Relaxed structures: In5PAs4

A uniaxial stress strained In5PAs4 along [110]. Positive strain is tensile. Indices refer to the conventional cell of the ordered crystal (I-4m2). On the cubic axes of the simpler crystal in which P and As aren't told apart, [110] is of the type <100>. The atoms and the rest of the lattice relaxed, so that the only stress is the imposed one.

In5PAs4 (I-4m2), relaxed in LDA (CP2K):
{"group": "I-4m2", "cell": {"a": 4.252, "c": 29.946}, "sites": [["As", "4e", 0, 0, 0.1993], ["As", "4e", 0, 0, 0.4021], ["In", "2c", 0, 0.5, 0.25], ["In", "4f", 0, 0.5, 0.0473], ["In", "4f", 0, 0.5, 0.6485], ["P", "2a", 0, 0, 0]]}

In5PAs4 (I-4m2), -1.5% uniaxial strain along [110], relaxed in r2SCAN (VASP):
{"group": "F222", "cell": {"a": 5.982, "b": 6.106, "c": 30.453}, "sites": [["As", "8g", 0, 0, 0.1993], ["As", "8g", 0, 0, 0.402], ["In", "4c", 0.25, 0.25, 0.25], ["In", "8h", 0.25, 0.25, 0.0474], ["In", "8h", 0.25, 0.25, 0.6486], ["P", "4a", 0, 0, 0]]}

In5PAs4 (I-4m2), -1.5% uniaxial strain along [110], relaxed in PBEsol (Quantum ESPRESSO):
{"group": "F222", "cell": {"a": 5.963, "b": 6.087, "c": 30.313}, "sites": [["As", "8g", 0, 0, 0.1993], ["As", "8g", 0, 0, 0.4021], ["In", "4c", 0.25, 0.25, 0.25], ["In", "8h", 0.25, 0.25, 0.0472], ["In", "8h", 0.25, 0.25, 0.6485], ["P", "4a", 0, 0, 0]]}

In5PAs4 (I-4m2), -1.5% uniaxial strain along [110], relaxed in LDA (CP2K):
{"group": "F222", "cell": {"a": 5.923, "b": 6.047, "c": 30.113}, "sites": [["As", "8g", 0, 0, 0.1993], ["As", "8g", 0, 0, 0.4021], ["In", "4c", 0.25, 0.25, 0.25], ["In", "8h", 0.25, 0.25, 0.0473], ["In", "8h", 0.25, 0.25, 0.6486], ["P", "4a", 0, 0, 0]]}

In5PAs4 (I-4m2), +1.5% uniaxial strain along [110], relaxed in r2SCAN (VASP):
{"group": "F222", "cell": {"a": 6.042, "b": 6.165, "c": 30.131}, "sites": [["As", "8g", 0, 0, 0.1993], ["As", "8g", 0, 0, 0.402], ["In", "4d", 0.25, 0.25, 0.75], ["In", "8h", 0.25, 0.25, 0.1486], ["In", "8h", 0.25, 0.25, 0.5474], ["P", "4a", 0, 0, 0]]}

In5PAs4 (I-4m2), +1.5% uniaxial strain along [110], relaxed in PBEsol (Quantum ESPRESSO):
{"group": "F222", "cell": {"a": 6.022, "b": 6.145, "c": 29.982}, "sites": [["As", "8g", 0, 0, 0.1992], ["As", "8g", 0, 0, 0.4022], ["In", "4d", 0.25, 0.25, 0.75], ["In", "8h", 0.25, 0.25, 0.1485], ["In", "8h", 0.25, 0.25, 0.5472], ["P", "4a", 0, 0, 0]]}

In5PAs4 (I-4m2), +1.5% uniaxial strain along [110], relaxed in LDA (CP2K):
{"group": "F222", "cell": {"a": 5.982, "b": 6.104, "c": 29.785}, "sites": [["As", "8g", 0, 0, 0.1993], ["As", "8g", 0, 0, 0.4021], ["In", "4d", 0.25, 0.25, 0.75], ["In", "8h", 0.25, 0.25, 0.1485], ["In", "8h", 0.25, 0.25, 0.5473], ["P", "4a", 0, 0, 0]]}

In5PAs4 (I-4m2), +3% uniaxial strain along [110], relaxed in r2SCAN (VASP):
{"group": "F222", "cell": {"a": 6.012, "b": 6.256, "c": 29.979}, "sites": [["As", "8g", 0, 0, 0.1993], ["As", "8g", 0, 0, 0.4021], ["In", "4d", 0.25, 0.25, 0.75], ["In", "8h", 0.25, 0.25, 0.1486], ["In", "8h", 0.25, 0.25, 0.5473], ["P", "4a", 0, 0, 0]]}

In5PAs4 (I-4m2), +3% uniaxial strain along [110], relaxed in PBEsol (Quantum ESPRESSO):
{"group": "F222", "cell": {"a": 5.992, "b": 6.236, "c": 29.826}, "sites": [["As", "8g", 0, 0, 0.1992], ["As", "8g", 0, 0, 0.4022], ["In", "4d", 0.25, 0.25, 0.75], ["In", "8h", 0.25, 0.25, 0.1485], ["In", "8h", 0.25, 0.25, 0.5472], ["P", "4a", 0, 0, 0]]}

In5PAs4 (I-4m2), +3% uniaxial strain along [110], relaxed in LDA (CP2K):
{"group": "F222", "cell": {"a": 5.952, "b": 6.194, "c": 29.631}, "sites": [["As", "8g", 0, 0, 0.1993], ["As", "8g", 0, 0, 0.4021], ["In", "4d", 0.25, 0.25, 0.75], ["In", "8h", 0.25, 0.25, 0.1485], ["In", "8h", 0.25, 0.25, 0.5473], ["P", "4a", 0, 0, 0]]}

In5PAs4 (I-4m2), +3% uniaxial strain along [110], other dimensions held, relaxed in r2SCAN (VASP):
{"group": "F222", "cell": {"a": 6.073, "b": 6.256, "c": 30.288}, "sites": [["As", "8g", 0, 0, 0.1993], ["As", "8g", 0, 0, 0.4021], ["In", "4d", 0.25, 0.25, 0.75], ["In", "8h", 0.25, 0.25, 0.1486], ["In", "8h", 0.25, 0.25, 0.5474], ["P", "4a", 0, 0, 0]]}

In5PAs4 (I-4m2), +3% uniaxial strain along [110], other dimensions held, relaxed in PBEsol (Quantum ESPRESSO):
{"group": "F222", "cell": {"a": 6.054, "b": 6.236, "c": 30.146}, "sites": [["As", "8g", 0, 0, 0.1992], ["As", "8g", 0, 0, 0.4022], ["In", "4d", 0.25, 0.25, 0.75], ["In", "8h", 0.25, 0.25, 0.1485], ["In", "8h", 0.25, 0.25, 0.5472], ["P", "4a", 0, 0, 0]]}

In5PAs4 (I-4m2), +3% uniaxial strain along [110], other dimensions held, relaxed in LDA (CP2K):
{"group": "F222", "cell": {"a": 6.014, "b": 6.194, "c": 29.946}, "sites": [["As", "8g", 0, 0, 0.1993], ["As", "8g", 0, 0, 0.4021], ["In", "4d", 0.25, 0.25, 0.75], ["In", "8h", 0.25, 0.25, 0.1485], ["In", "8h", 0.25, 0.25, 0.5473], ["P", "4a", 0, 0, 0]]}
